Relaxed structures: Rh3Ru5

Hydrostatic pressure was applied to Rh3Ru5. The atoms and the lattice relaxed at each pressure.

Rh3Ru5 (P2/m), at 2 GPa, relaxed in r2SCAN (VASP):
{"group": "P2/m", "cell": {"a": 4.645, "b": 2.671, "c": 8.878, "beta": 100.06}, "sites": [["Rh", "1f", 0, 0.5, 0.5], ["Rh", "2m", 0.2525, 0, 0.7523], ["Ru", "1a", 0, 0, 0], ["Ru", "1e", 0.5, 0.5, 0], ["Ru", "1g", 0.5, 0, 0.5], ["Ru", "2n", 0.2506, 0.5, 0.249]]}

Rh3Ru5 (P2/m), at 2 GPa, relaxed in PBEsol (GPAW):
{"group": "P2/m", "cell": {"a": 4.62, "b": 2.658, "c": 8.833, "beta": 100.06}, "sites": [["Rh", "1f", 0, 0.5, 0.5], ["Rh", "2m", 0.2525, 0, 0.7523], ["Ru", "1a", 0, 0, 0], ["Ru", "1e", 0.5, 0.5, 0], ["Ru", "1g", 0.5, 0, 0.5], ["Ru", "2n", 0.2506, 0.5, 0.2489]]}

Rh3Ru5 (P2/m), at 4 GPa, relaxed in r2SCAN (VASP):
{"group": "P2/m", "cell": {"a": 4.636, "b": 2.666, "c": 8.86, "beta": 100.06}, "sites": [["Rh", "1f", 0, 0.5, 0.5], ["Rh", "2m", 0.2525, 0, 0.7522], ["Ru", "1a", 0, 0, 0], ["Ru", "1e", 0.5, 0.5, 0], ["Ru", "1g", 0.5, 0, 0.5], ["Ru", "2n", 0.2506, 0.5, 0.249]]}

Rh3Ru5 (P2/m), at 4 GPa, relaxed in PBEsol (GPAW):
{"group": "P2/m", "cell": {"a": 4.611, "b": 2.653, "c": 8.815, "beta": 100.06}, "sites": [["Rh", "1f", 0, 0.5, 0.5], ["Rh", "2m", 0.2525, 0, 0.7522], ["Ru", "1a", 0, 0, 0], ["Ru", "1e", 0.5, 0.5, 0], ["Ru", "1g", 0.5, 0, 0.5], ["Ru", "2n", 0.2506, 0.5, 0.249]]}

Rh3Ru5 (P2/m), at 6 GPa, relaxed in r2SCAN (VASP):
{"group": "P2/m", "cell": {"a": 4.627, "b": 2.66, "c": 8.843, "beta": 100.06}, "sites": [["Rh", "1f", 0, 0.5, 0.5], ["Rh", "2m", 0.2524, 0, 0.7522], ["Ru", "1a", 0, 0, 0], ["Ru", "1e", 0.5, 0.5, 0], ["Ru", "1g", 0.5, 0, 0.5], ["Ru", "2n", 0.2506, 0.5, 0.249]]}

Rh3Ru5 (P2/m), at 6 GPa, relaxed in PBEsol (GPAW):
{"group": "P2/m", "cell": {"a": 4.602, "b": 2.648, "c": 8.798, "beta": 100.06}, "sites": [["Rh", "1f", 0, 0.5, 0.5], ["Rh", "2m", 0.2524, 0, 0.7522], ["Ru", "1a", 0, 0, 0], ["Ru", "1e", 0.5, 0.5, 0], ["Ru", "1g", 0.5, 0, 0.5], ["Ru", "2n", 0.2506, 0.5, 0.249]]}
